Hexagonal BaNi3Ga2 from first principles

BaNi3Ga2 was built from BaPd3Ga2 (P6/mmm) by replacing Pd by Ni.

We optimised the atoms and lattice with plane-wave PBEsol, keeping the symmetry. For comparison we relaxed it with the hybrid HSE06.

Computing times, on virtual CPUs of a shared AMD EPYC server
Method | k-points | One run
PBEsol | 7×7×9 | 20 s on 1 CPU
r2SCAN | 7×7×9 | 28 s on 1 CPU
HSE06 | 6×6×7 | 55 s on 4 CPUs
PBEsol+DMFT (w2dynamics) | 14×12×12 | not given
One run is the wall time to compute the 6-atom cell from scratch, at fixed geometry with those k-points, plus any analysis of its bands, orbitals and charges, which differs between methods. DMFT's k-points and times are for primitive cells, which can have fewer atoms, and one run covers its bands and all the iterations of its loop.

The properties listed below are for a state with no moment on Ni. The plasma energy is the unscreened one, from the bands' slopes on the Fermi surface, which was sampled on a fine grid of its own, and not on the k-mesh. It is not the plasmon's energy, which is shifted by transitions between bands. Among metals that have been measured, Drude fits to optical data mostly come within 10% of such values for simple and noble metals. They are up to about 40% lower for transition metals and their compounds, and lower still for strongly correlated ones. The mean over directions is a root mean square, and can be far from the value in any one direction: here the values in the basal plane and along c differ by a factor of up to 2.5. The resistivity is only the part that phonons cause in a perfect, ordered crystal, by the Boltzmann equation with harmonic phonons and no thermal expansion. In tests, half of 74 compounds measured 1.1 to 2 times r2SCAN's value, or 1.2 to 2.1 times PBEsol's, in part from their defects. A quarter measured more, carbides often several times as much, and a few about a third less than was computed. The mean over directions is the inverse of the mean conductivity, and is near a polycrystal's value. HSE06 tends to make a metal's bands too wide and its moments too large, so a GGA is often nearer to measurement.

The crystal is hexagonal (P6/mmm). Its primitive cell in fractional coordinates:
a, b, c = 5.444, 5.444, 3.755 Å; α, β, γ = 90°, 90°, 120°
Ga 0.3333 0.6667 0
Ga 0.6667 0.3333 0
Ni 0.5 0 0.5
Ni 0.5 0.5 0.5
Ni 0 0.5 0.5
Ba 0 0 0

Property | PBEsol | HSE06
Formation energy (eV/atom) | −0.337 | −0.330
Volume per atom (Å³) | 16.06 | 16.67
Resistivity from phonons at 300 K (mean over directions), in μΩ cm | 18.0 | n/a
Drude plasma energy (mean over directions), in eV | 4.31 | n/a

It has no band gap in PBEsol. It has none in HSE06 either. Dynamical mean-field theory (PBEsol+DMFT in w2dynamics; U = 8.5 eV and J = 0.93 eV on Ni d) describes the paramagnet at 600 K. Such results depend on U and J. The paramagnet is a Fermi liquid. It has a mass enhancement of 1.2 and no large unscreened d moment.

At 0 K, PBEsol finds no imaginary vibration in a supercell of 72 atoms, though HSE06 finds a vibration that is very soft or unstable.